Relaxed structures: CsRbC2

One point defect at a time was put into CsRbC2: C vacancy; Cs-on-Rb antisite; Cs vacancy. The perfect cell has 32 atoms. Its lattice was held, and the atoms relaxed.

CsRbC2 (Pnma), relaxed in r2SCAN:
{"group": "Pnma", "cell": {"a": 8.26, "b": 5.993, "c": 9.511}, "sites": [["C", "8d", 0.237, 0.6449, 0.3937], ["Cs", "4c", 0.0293, 0.25, 0.1756], ["Rb", "4c", 0.1385, 0.25, 0.5882]]}

CsRbC2 (Pnma), relaxed in PBEsol:
{"group": "Pnma", "cell": {"a": 8.132, "b": 5.898, "c": 9.421}, "sites": [["C", "8d", 0.2386, 0.6426, 0.3908], ["Cs", "4c", 0.0321, 0.25, 0.1728], ["Rb", "4c", 0.1372, 0.25, 0.5863]]}

A neutral C vacancy in CsRbC2 (Pnma), 32-atom cell, spin-polarized, relaxed in r2SCAN:
31
Lattice="-8.26 5.9933 0 8.26 5.9933 0 0 -5.9933 -9.5113" pbc="T T T"
Rb -2.953 1.45 -8.7
Rb 5.308 1.588 -8.7
C -6.058 0.866 -8.503
C 2.185 0.912 -8.524
C -6.075 2.125 -8.526
C 2.202 2.172 -8.505
Cs -0.296 -1.477 -7.957
Cs -0.247 4.516 -7.814
Cs -4.363 4.516 -6.451
Cs 3.86 4.515 -6.42
C -1.973 0.894 -5.775
C 6.287 2.144 -5.775
C -1.971 2.153 -5.729
C -1.971 6.878 -5.73
Rb 1.124 1.505 -5.614
Rb 1.124 7.526 -5.614
Rb -1.117 -1.477 -3.945
Rb -1.235 4.516 -3.751
C 1.99 -0.847 -3.73
C -6.27 3.886 -3.73
C 1.902 3.886 -3.734
C 1.902 5.146 -3.734
Cs -3.932 1.46 -3.119
Cs 4.328 1.578 -3.119
Cs 0.272 1.483 -1.676
Cs 0.272 7.549 -1.676
C 6.083 3.886 -1.023
C 6.083 5.146 -1.024
C -2.152 4.516 -0.876
Rb -5.136 4.516 -0.843
Rb 2.984 4.516 -0.826

A neutral C vacancy in CsRbC2 (Pnma), 32-atom cell, spin-polarized, relaxed in PBEsol:
31
Lattice="-8.1324 5.8978 0 8.1324 5.8978 0 0 -5.8978 -9.4212" pbc="T T T"
Rb -2.915 1.426 -8.637
Rb 5.219 1.567 -8.639
C -5.975 0.837 -8.399
C 2.141 0.887 -8.418
C -5.993 2.103 -8.416
C 2.158 2.154 -8.396
Cs -0.308 -1.452 -7.906
Cs -0.264 4.444 -7.773
Cs -4.317 4.445 -6.359
Cs 3.78 4.444 -6.341
C -1.956 0.87 -5.748
C -1.953 2.136 -5.703
C 6.175 2.12 -5.75
C -1.952 6.752 -5.701
Rb 1.094 1.483 -5.544
Rb 1.093 7.404 -5.545
Rb -1.091 -1.455 -3.93
C 1.969 -0.821 -3.669
C -6.164 3.81 -3.668
C 1.887 3.809 -3.671
Rb -1.206 4.443 -3.729
C 1.887 5.076 -3.673
Cs -3.856 1.428 -3.124
Cs 4.279 1.558 -3.122
Cs 0.294 1.457 -1.633
Cs 0.291 7.424 -1.63
C 6.003 3.811 -1.044
C 6.003 5.078 -1.045
C -2.1 4.451 -0.878
Rb -5.047 4.443 -0.82
Rb 2.949 4.443 -0.798

A neutral Cs-on-Rb antisite in CsRbC2 (Pnma), 32-atom cell, relaxed in r2SCAN:
32
Lattice="-8.26 5.9933 0 8.26 5.9933 0 0 -5.9933 -9.5113" pbc="T T T"
Cs -2.929 1.498 -8.698
Rb 5.239 1.498 -8.651
C -6.156 0.868 -8.502
C 2.139 0.868 -8.5
C -6.156 2.128 -8.502
C 2.139 2.128 -8.5
Cs -0.254 -1.521 -7.855
Cs -0.254 4.518 -7.855
Cs -4.37 4.488 -6.399
Cs 3.89 4.502 -6.399
C 6.301 2.128 -5.778
C -1.959 6.862 -5.778
C -1.943 0.869 -5.673
C -1.943 2.128 -5.673
Rb 1.15 1.498 -5.584
Rb 1.142 7.492 -5.586
Rb -1.116 -1.516 -3.93
Rb -1.116 4.513 -3.93
C 1.981 -0.873 -3.743
C -6.289 3.861 -3.738
C 1.981 3.87 -3.743
C 1.971 5.129 -3.738
Cs 4.386 1.498 -3.11
Cs -3.883 1.498 -3.034
Cs 0.205 1.498 -1.698
Cs 0.268 7.492 -1.706
C 6.125 3.904 -1.124
C -2.135 5.086 -1.124
C -2.19 3.836 -0.981
C 6.07 5.154 -0.981
Rb -5.276 4.501 -0.834
Rb 2.984 4.489 -0.834

A neutral Cs-on-Rb antisite in CsRbC2 (Pnma), 32-atom cell, relaxed in PBEsol:
32
Lattice="-8.1324 5.8978 0 8.1324 5.8978 0 0 -5.8978 -9.4212" pbc="T T T"
Cs -2.903 1.474 -8.635
Rb 5.152 1.474 -8.588
C -6.07 0.841 -8.394
C 2.097 0.841 -8.391
C -6.07 2.108 -8.394
C 2.097 2.108 -8.391
Cs -0.271 -1.492 -7.803
Cs -0.271 4.441 -7.803
Cs -4.322 4.414 -6.315
Cs 3.81 4.433 -6.315
C -1.927 0.841 -5.657
C -1.927 2.108 -5.657
C 6.19 2.108 -5.75
C -1.942 6.739 -5.75
Rb 1.123 1.474 -5.513
Rb 1.113 7.372 -5.515
Rb -1.091 -1.492 -3.909
Rb -1.091 4.441 -3.909
C 1.961 -0.846 -3.682
C -6.181 3.785 -3.677
C 1.961 3.795 -3.682
C 1.951 5.061 -3.677
Cs 4.341 1.474 -3.104
Cs -3.799 1.474 -3.038
Cs 0.227 1.474 -1.65
Cs 0.283 7.372 -1.655
C 6.041 3.823 -1.132
C -2.092 5.024 -1.132
C -2.142 3.765 -1
C 5.99 5.081 -1
Rb -5.185 4.428 -0.809
Rb 2.948 4.419 -0.809

A neutral Cs vacancy in CsRbC2 (Pnma), 32-atom cell, spin-polarized, relaxed in r2SCAN:
31
Lattice="-8.26 5.9933 0 8.26 5.9933 0 0 -5.9933 -9.5113" pbc="T T T"
Rb -2.94 1.498 -8.736
Rb 5.29 1.498 -8.672
C -6.016 0.868 -8.541
C 2.191 0.869 -8.503
C -6.016 2.129 -8.541
C 2.191 2.128 -8.503
Cs -0.13 -1.507 -7.703
Cs -0.13 4.504 -7.703
Cs -4.351 4.417 -6.431
Cs 3.909 4.573 -6.431
C -1.897 0.869 -5.905
C -1.897 2.127 -5.905
C 6.279 2.129 -5.718
C -1.981 6.861 -5.718
Rb 1.176 1.498 -5.602
Rb 1.181 7.492 -5.578
C -6.584 4.075 -3.969
C 1.676 4.915 -3.969
Rb -1.354 -1.354 -3.871
Rb -1.354 4.35 -3.871
C 1.885 -0.719 -3.652
C 1.885 3.716 -3.652
Cs 4.354 1.498 -3.036
Cs 0.277 7.492 -1.784
Cs 0.186 1.498 -1.593
C -2.137 5.232 -1.068
C -2.137 9.751 -1.068
Rb -5.198 4.361 -0.968
Rb 3.062 4.629 -0.968
C -2.036 4.032 -0.705
C 6.224 4.958 -0.705

A neutral Cs vacancy in CsRbC2 (Pnma), 32-atom cell, spin-polarized, relaxed in PBEsol:
31
Lattice="-8.1324 5.8978 0 8.1324 5.8978 0 0 -5.8978 -9.4212" pbc="T T T"
Rb -2.9 1.474 -8.685
Rb 5.208 1.474 -8.614
C -5.926 0.841 -8.411
C 2.15 0.841 -8.413
C -5.926 2.108 -8.411
C 2.15 2.107 -8.413
Cs -0.148 -1.485 -7.653
Cs -0.148 4.434 -7.653
Cs -4.311 4.33 -6.335
Cs 3.822 4.517 -6.335
C -1.876 0.842 -5.89
C -1.876 2.107 -5.89
C 6.167 2.108 -5.698
C -1.965 6.739 -5.698
Rb 1.151 1.474 -5.537
Rb 1.142 7.372 -5.495
Rb -1.328 -1.323 -3.854
C -6.488 3.999 -3.892
Rb -1.328 4.272 -3.854
C 1.644 4.848 -3.892
C 1.872 -0.69 -3.592
C 1.872 3.639 -3.592
Cs 4.311 1.474 -3.055
Cs 0.277 7.372 -1.748
Cs 0.23 1.474 -1.54
C 6.028 3.687 -1.105
C -2.105 5.16 -1.105
Rb -5.108 4.31 -0.94
Rb 3.024 4.537 -0.94
C -1.971 3.966 -0.709
C 6.162 4.881 -0.709
